Relaxed structures: YPd6Zn5

The outermost plane of Pd on both faces of a (010) film of YPd6Zn5 was replaced by Li, Ni or Pt. The film has 24 atoms in its cell. They relaxed, at the in-plane lattice that an earlier step gave it.

A (010) film of YPd6Zn5, about 12 Å thick ({110} on the underlying tetragonal axes), relaxed in PBEsol:
24
Lattice="7.0832 0 0 0 4.0658 0 0 0 23.5478" pbc="T T F"
Zn 0 0 6.454
Zn 3.542 0 6.604
Pd 1.881 2.033 6.654
Pd 5.202 2.033 6.654
Pd 1.913 0 8.708
Pd 5.17 0 8.708
Y 0 2.033 8.663
Zn 3.542 2.033 8.675
Zn 3.542 0 10.735
Pd 1.881 2.033 10.783
Pd 5.202 2.033 10.783
Zn 0 0 10.895
Zn 0 2.033 12.653
Pd 1.881 0 12.765
Pd 5.202 0 12.765
Zn 3.542 2.033 12.813
Pd 1.913 2.033 14.84
Pd 5.17 2.033 14.84
Y 0 0 14.885
Zn 3.542 0 14.873
Pd 1.881 0 16.894
Pd 5.202 0 16.894
Zn 3.542 2.033 16.944
Zn 0 2.033 17.094

A (010) film of YPd6Zn5, about 12 Å thick ({110} on the underlying tetragonal axes), with Li for the outermost Pd, relaxed in PBEsol:
24
Lattice="7.0832 0 0 0 4.0658 0 0 0 23.6407" pbc="T T F"
Li 1.839 2.033 6.148
Li 5.244 2.033 6.148
Zn 0 0 6.604
Zn 3.542 0 6.856
Y 0 2.033 8.659
Zn 3.542 2.033 8.702
Pd 1.908 0 8.791
Pd 5.175 0 8.791
Zn 3.542 0 10.803
Pd 1.843 2.033 10.836
Pd 5.24 2.033 10.836
Zn 0 0 10.904
Zn 0 2.033 12.737
Pd 1.843 0 12.804
Pd 5.24 0 12.804
Zn 3.542 2.033 12.838
Zn 3.542 0 14.938
Pd 1.908 2.033 14.85
Pd 5.175 2.033 14.85
Y 0 0 14.982
Zn 3.542 2.033 16.785
Zn 0 2.033 17.037
Li 1.839 0 17.493
Li 5.244 0 17.493

A (010) film of YPd6Zn5, about 12 Å thick ({110} on the underlying tetragonal axes), with Ni for the outermost Pd, relaxed in PBEsol:
24
Lattice="7.0832 0 0 0 4.0658 0 0 0 23.6407" pbc="T T F"
Zn 0 0 6.595
Zn 3.542 0 6.654
Ni 2.097 2.033 6.905
Ni 4.986 2.033 6.905
Pd 1.904 0 8.716
Pd 5.179 0 8.716
Y 0 2.033 8.668
Zn 3.542 2.033 8.848
Zn 3.542 0 10.784
Pd 1.84 2.033 10.84
Pd 5.243 2.033 10.84
Zn 0 0 10.904
Zn 0 2.033 12.737
Pd 1.84 0 12.8
Pd 5.243 0 12.8
Zn 3.542 2.033 12.856
Zn 3.542 0 14.792
Pd 1.904 2.033 14.925
Pd 5.179 2.033 14.925
Y 0 0 14.973
Ni 2.097 0 16.736
Ni 4.986 0 16.736
Zn 0 2.033 17.045
Zn 3.542 2.033 16.987

A (010) film of YPd6Zn5, about 12 Å thick ({110} on the underlying tetragonal axes), with Pt for the outermost Pd, relaxed in PBEsol:
24
Lattice="7.0832 0 0 0 4.0658 0 0 0 23.6407" pbc="T T F"
Zn 0 0 6.44
Zn 3.542 0 6.507
Pt 1.948 2.033 6.715
Pt 5.135 2.033 6.715
Y 0 2.033 8.666
Pd 1.918 0 8.763
Pd 5.165 0 8.763
Zn 3.542 2.033 8.76
Zn 3.542 0 10.794
Pd 1.866 2.033 10.833
Pd 5.217 2.033 10.833
Zn 0 0 10.921
Zn 0 2.033 12.719
Pd 1.866 0 12.807
Pd 5.217 0 12.807
Zn 3.542 2.033 12.847
Zn 3.542 0 14.881
Pd 1.918 2.033 14.877
Pd 5.165 2.033 14.877
Y 0 0 14.975
Pt 1.948 0 16.926
Pt 5.135 0 16.926
Zn 3.542 2.033 17.134
Zn 0 2.033 17.201
